Relaxed structures: CdCl2

A second layer was laid on a sheet of CdCl2, in different stackings. The atoms and the in-plane lattice relaxed, and the threefold axis kept the layers from sliding.

A sheet of CdCl2, two layers, turned 180°, Cl over Cd, relaxed in PBE+D3(BJ) (VASP):
6
Lattice="3.8469 0 0 -1.9235 3.3315 0 0 0 21.8571" pbc="T T F"
Cl 1.923 1.111 6.513
Cd 0 2.221 7.976
Cl 0 0 9.431
Cl 0 2.221 12.426
Cd 1.923 1.111 13.881
Cl 0 0 15.344
